KAuTe2 (P4/mbm)

This crystal was built from KAuSe2 (P4/mbm) by replacing Se by Te.

Structure relaxed by r2SCAN in the program VASP. Relaxed separately: the hybrid HSE06 (VASP).

Computing times, on virtual CPUs of a shared Intel Xeon server
Method | k-points | One run
r2SCAN (VASP) | 3×3×7 | 2.9 min on 1 CPU
SCAN (VASP) | 3×3×7 | 3.9 min on 1 CPU
TASK (VASP) | 3×3×7 | 4.6 min on 1 CPU
M08-SO (VASP) | 2×2×4 | 4.3 min on 6 CPUs
HSE06 (VASP) | 2×2×4 | 2.7 min on 12 CPUs
One run is the wall time to compute the 8-atom cell from scratch, at fixed geometry with those k-points, plus any analysis of its bands, orbitals and charges, which differs between methods. Semilocal runs correct the energies, forces and stresses of HSE06 (VASP) for a coarse k-mesh, and a single run's time leaves them out.

Spin-orbit coupling is left out of the properties listed below, though the crystal holds Te. For the thermal conductivity, force constants were fitted to randomly displaced supercells, with k-meshes of their own, for the phonons' Boltzmann equation with three-phonon, four-phonon and isotope scattering. The crystal is perfect, ordered and at its 0 K volume, and conduction and scattering by electrons are left out. With r2SCAN or PBEsol, half of about 90 measured crystals came within a fifth and nine in ten within a factor of 2, not counting the softest and most anharmonic, for which no value is given. Heat that tunnels between modes is added, by Wigner's formula. Where no program gave Born charges under r2SCAN, PBEsol's were used, which in eleven tests changed a value by up to 4%. A learned potential lacks long-range dipole forces, and is typically 10 to 25% from DFT. The HSE06 k-mesh is coarse, which can put its gap about 0.05 eV off.

The crystal is tetragonal (P4/mbm). Its primitive cell in extended XYZ format, in Å:
8
Lattice="8.2714 0 0 0 8.2714 0 0 0 3.991" pbc="T T T"
K 0 0 0
K 4.136 4.136 0
Te 1.258 5.394 1.995
Te 7.013 2.878 1.995
Te 2.878 1.258 1.995
Te 5.394 7.013 1.995
Au 0 4.136 0
Au 4.136 0 0

Property | r2SCAN | HSE06
Band gap (eV) | 0.87 | 1.33
Formation energy (eV/atom) | −0.620 | −0.582
Volume per atom (Å³) | 34.13 | 34.81
Mean lattice thermal conductivity at 300 K (W/(m K)) | 1.43 | n/a

In r2SCAN the gap is indirect; the valence edge is mainly Te p and Au d; the conduction edge is mainly Te p and Au d. M08-SO typically makes a semiconductor's gap 1.7 eV too wide. The hybrid M08-SO in the program VASP disagrees on the band gap, giving 2.79 eV. Local-orbital LDA in the program SIESTA disagrees on the band gap, giving 0.17 eV.

At 0 K, r2SCAN finds no imaginary vibration at the zone centre, though PBEsol in the program VASP finds a vibration that is very soft or unstable.